Crystal record: Sm5Co2Ni15Ge8 (Amm2)

The starting structure is that of Ca5Ni17Ge8 (Amm2), with Ca replaced by Sm, and the Ni on one of its sites replaced by Co.

VASP relaxed the atoms and the lattice in PBE, with PBE PAW potentials (Co, Ni_pv, Ge_d, Sm_3), a 520 eV cutoff, Gaussian smearing of 0.1 eV and 7×3×3 k-points along the computed cell's own vectors. The spins are collinear and spin–orbit coupling is left out, so no moment has an orbital part. An atom's moment is the part within a sphere round it, so the atoms' moments needn't add up to the cell's.

Computing times, on virtual CPUs of a shared Intel Xeon server
Method | k-points | Work | Runs | Total CPU time
PBE (VASP) | 7×3×3 | 1 cell of 30 atoms, relaxed | 2 | 7.1 h
A total includes any relaxation, mostly from another method's geometry, and further runs for band edges, spin states, other properties or references, whose cells and meshes can differ.

The 4f electrons of Sm are frozen in the core, as in Sm³⁺, so no computed moment includes theirs. By Hund's rules the free ion has 0.71 μB, from spin and orbit together, and a crystal's field can lower that. The PBE formation energy is against the pure elements, each relaxed by the same method, and has no fitted corrections. In a test on known compounds, such values lay typically 0.05 eV per atom from measured enthalpies, and over 0.18 in one case of ten. It doesn't show whether the crystal is stable against other compounds.

The crystal is orthorhombic, Amm2 (No. 38), with a = 4.048 Å, b = 25.120 Å, c = 8.945 Å. These and the sites are of the conventional cell, and the computed one has 30 atoms.

Element | Site | Position | Spin moment in PBE, without the 4f electrons of Sm (μB)
Co | 4d | 0, 0.0860, 0.3598 | 0.00
Ni | 4d | 0, 0.1683, 0.2132 | 0.00
Ni | 4d | 0, 0.1986, 0.4755 | 0.00
Ni | 4e | 1/2, 0.4313, 0.4400 | 0.00
Ni | 4e | 1/2, 0.1131, 0.1995 | 0.00
Ni | 4e | 1/2, 0.2143, 0.3051 | 0.00
Ni | 4e | 1/2, 0.3024, 0.1540 | 0.00
Ni | 4e | 1/2, 0.4517, 0.0197 | 0.00
Ni | 2a | 0, 0, 0.9284 | 0.00
Ge | 4d | 0, 0.0849, 0.0732 | 0.00
Ge | 4d | 0, 0.2636, 0.2305 | 0.00
Ge | 4e | 1/2, 0.1372, 0.4552 | 0.00
Ge | 2a | 0, 0, 0.4663 | 0.00
Ge | 2b | 1/2, 0, 0.7603 | 0.00
Sm | 4d | 0, 0.3977, 0.2084 | 0.00
Sm | 4e | 1/2, 0.3039, 0.4922 | 0.00
Sm | 2b | 1/2, 0, 0.2086 | 0.00

Net spin moment of the 30-atom cell, without the 4f electrons of Sm: PBE gives 0.00 μB
Formation energy: PBE gives −0.499 eV/atom
Volume: PBE gives 15.16 Å³ per atom

In PBE the state given has no atom with a moment of 0.1 μB or more, and no gap or one of under 0.1 eV. Its spins started with sizes of 2.5 μB on Co and 1.5 μB on Ni. The crystal was relaxed from a start with parallel spins. No antiparallel start was tried, and one might keep its moments. The relaxation kept the symmetry of the atoms and their starting spins. Any distortions of under 0.02 Å were then averaged out.